Relaxed structures: BiSbSTe2

Sheets with different numbers of (0001) layers were taken from layered BiSbSTe2, stacked as in the bulk. Each sheet stands free in vacuum, and its atoms and in-plane lattice relaxed.

BiSbSTe2 (R3m), relaxed in PBE+D3(BJ) (Quantum ESPRESSO):
{"group": "R3m", "cell": {"a": 4.194, "c": 29.021}, "sites": [["Bi", "3a", 0, 0, 0.3908], ["S", "3a", 0, 0, 0.9982], ["Sb", "3a", 0, 0, 0.6086], ["Te", "3a", 0, 0, 0.2155], ["Te", "3a", 0, 0, 0.787]]}

A sheet of BiSbSTe2 (R3m), 1 layer, relaxed in PBE+D3(BJ) (Quantum ESPRESSO):
5
Lattice="4.1731 0 0 -2.0865 3.614 0 0 0 19.9158" pbc="T T F"
Te 0 2.409 6.475
Bi 2.087 1.205 8.3
S 0 0 10.054
Sb 0 2.409 11.699
Te 2.087 1.205 13.444

A sheet of BiSbSTe2 (R3m), 2 layers, relaxed in PBE+D3(BJ) (Quantum ESPRESSO):
10
Lattice="4.1778 0 0 -2.0889 3.6181 0 0 0 29.6294" pbc="T T F"
Te 0 2.412 6.464
Bi 2.089 1.206 8.286
S 0 0 10.035
Sb 0 2.412 11.671
Te 2.089 1.206 13.419
Te 0 0 16.21
Bi 0 2.412 18.041
S 2.089 1.206 19.788
Sb 0 0 21.428
Te 0 2.412 23.169

A sheet of BiSbSTe2 (R3m), 3 layers, relaxed in PBE+D3(BJ) (Quantum ESPRESSO):
15
Lattice="4.1817 0 0 -2.0909 3.6215 0 0 0 39.3429" pbc="T T F"
Te 0 2.414 6.467
Bi 2.091 1.207 8.288
S 0 0 10.033
Sb 0 2.414 11.665
Te 2.091 1.207 13.411
Te 0 0 16.199
Bi 0 2.414 18.027
S 2.091 1.207 19.768
Sb 0 0 21.399
Te 0 2.414 23.143
Te 2.091 1.207 25.931
Bi 0 0 27.761
S 0 2.414 29.503
Sb 2.091 1.207 31.141
Te 0 0 32.88
